Relaxed structures: CrSb2

In CrSb2, every Cr atom was replaced by Mo or W. Each began in the structure of CrSb2, and the atoms and the lattice relaxed within its symmetry.

MoSb2 (Pnnm), unstable to distortion according to a learned potential, relaxed in PBE (VASP):
{"group": "Pnnm", "cell": {"a": 6.322, "b": 6.999, "c": 3.247}, "sites": [["Mo", "2b", 0, 0, 0.5], ["Sb", "4g", 0.1944, 0.3563, 0.5]]}

WSb2 (Fdd2), relaxed in PBE (VASP):
{"group": "Fdd2", "cell": {"a": 13.007, "b": 14.088, "c": 6.185}, "sites": [["Sb", "16b", 0.0755, 0.1802, 0.5003], ["Sb", "16b", 0.0968, 0.1766, 0], ["W", "8a", 0, 0, 0.0406], ["W", "8a", 0, 0, 0.4588]]}

WSb2 (Fdd2), held on the lattice of CrSb2, relaxed in PBE (VASP):
{"group": "Fdd2", "cell": {"a": 12.047, "b": 13.825, "c": 6.643}, "sites": [["Sb", "16b", 0.0963, 0.1769, 0.5], ["Sb", "16b", 0.0965, 0.1769, 0], ["W", "8a", 0, 0, 0.0002], ["W", "8a", 0, 0, 0.4998]]}
